Crystal record: EuSi4O9 (P-6c2)

The starting structure is that of BaSi4O9 (P-6c2), with Ba replaced by Eu.

VASP relaxed the atoms and the lattice in PBE+U, with PBE PAW potentials (O, Si, Eu), a 520 eV cutoff, Gaussian smearing of 0.05 eV, U = 6 eV on Eu f and 4×4×3 k-points along the computed cell's own vectors. The spins are collinear and spin–orbit coupling is left out, so no moment has an orbital part. An atom's moment is the part within a sphere round it, so the atoms' moments needn't add up to the cell's. In a test, a search of spin orders like the one below ended with antiparallel spins for three in four known antiferromagnets, and with parallel ones for seven in eight ferromagnets.

Computing times, on virtual CPUs of a shared Intel Xeon server
Method | k-points | Work | Runs | Total CPU time
PBE+U (VASP) | 4×4×3 | 1 cell of 28 atoms, relaxed | 3 | 60 min
A total includes any relaxation, mostly from another method's geometry, and further runs for band edges, spin states, other properties or references, whose cells and meshes can differ.

The PBE+U formation energy is against the pure elements, each relaxed by the same method. It includes the fitted corrections of Wang et al. (2021) that the Materials Project uses: −0.687 eV for each O. In a test on known compounds, such values lay typically 0.05 eV per atom from measured enthalpies, and over 0.18 in one case of ten. It doesn't show whether the crystal is stable against other compounds.

Property | Method and value
Net spin moment of the 28-atom cell | PBE+U gives 14.00 μB
Formation energy | PBE+U gives −3.262 eV/atom
Volume | PBE+U gives 12.27 Å³ per atom

In PBE+U the state given has parallel spins, and a gap at the computed k-points. Its spins started with sizes of 7 μB on Eu. The crystal was first relaxed from a start with parallel spins, and one other pattern of signs was then tried at that geometry. The first state is the one given. The other had antiparallel spins that cancel, and lay within 1 meV per atom of Eu of it, above or below. So small a difference leaves the true order open. The relaxation kept the symmetry of the atoms and their starting spins. Any distortions of under 0.02 Å were then averaged out.

The crystal is hexagonal, P-6c2 (No. 188), with a = 6.464 Å, c = 9.495 Å. These and the sites are of the conventional cell, and the computed one has 28 atoms.

Element | Site | Position | Spin moment in PBE+U (μB)
O | 12l | 0.0973, 0.4427, 0.1060 | 0.00
O | 6k | 0.2677, 0.1944, 1/4 | 0.00
Si | 6k | 0.0834, 0.3014, 1/4 | 0.00
Si | 2c | 1/3, 2/3, 0 | 0.00
Eu | 2e | 2/3, 1/3, 0 | 6.74